Hf2TaNbC4 (Pmm2)

Hf2TaNbC4 was derived from Ti2TaNbC4 (Pmm2; itself made from TaC by substitution) by replacing Ti by Hf.

The DFT code relaxed the cell in PBEsol, with the DFT code's soft PAW datasets, plane waves to 420 eV, Gaussian smearing of 0.1 eV. A copy was also relaxed with the machine-learned potential MACE-MPA-0.

Computing times, on virtual CPUs of a shared AMD EPYC server
Method | k-points | One run
PBEsol | 11×8×6 | 74 s on 1 CPU
r2SCAN | 11×8×6 | 2.7 min on 1 CPU
HSE06 | 9×7×5 | 1.9 min on 4 CPUs
MACE-MPA-0 | n/a | under 1 s on 1 CPU
One run is the wall time to compute the 8-atom cell from scratch, at fixed geometry with those k-points, plus any analysis of its bands, orbitals and charges, which differs between methods.

The formation energy's elemental references include diamond-cubic C. The resistivity is only the part that phonons cause in a perfect, ordered crystal, by the Boltzmann equation with harmonic phonons and no thermal expansion. In tests, half of 74 compounds measured 1.1 to 2 times r2SCAN's value, or 1.2 to 2.1 times PBEsol's, in part from their defects. A quarter measured more, carbides often several times as much, and a few about a third less than was computed. Spin-orbit coupling is left out, and can matter with Hf or Ta: in tests with Ta, W, Re, Ir and Pt, leaving it out put the resistivity 4 to 36% low. The mean over directions is the inverse of the mean conductivity, and is near a polycrystal's value.

data_Hf2TaNbC4
_symmetry_space_group_name_H-M 'Pmm2'
_symmetry_Int_Tables_number 25
_cell_length_a 3.19
_cell_length_b 4.528
_cell_length_c 6.395
_cell_angle_alpha 90
_cell_angle_beta 90
_cell_angle_gamma 90
loop_
_atom_site_label
_atom_site_fract_x
_atom_site_fract_y
_atom_site_fract_z
C1 0 0.5 0.0062
C2 0.5 0 0.7547
C3 0 0.5 0.4924
C4 0.5 0 0.246
Hf1 0.5 0.5 0.7523
Hf2 0 0 0.499
Nb1 0 0 0.0013
Ta1 0.5 0.5 0.248

Property | PBEsol | MACE-MPA-0
Formation energy (eV/atom) | −0.852 | −0.842
Volume per atom (Å³) | 11.55 | 11.86
Resistivity from phonons at 300 K (mean over directions), in μΩ cm | 20.7 | n/a
Bulk modulus (GPa) | 290 | 316

It has no band gap in PBEsol. It has none in HSE06 either.

At 0 K, PBEsol finds no imaginary vibration in a supercell of 192 atoms.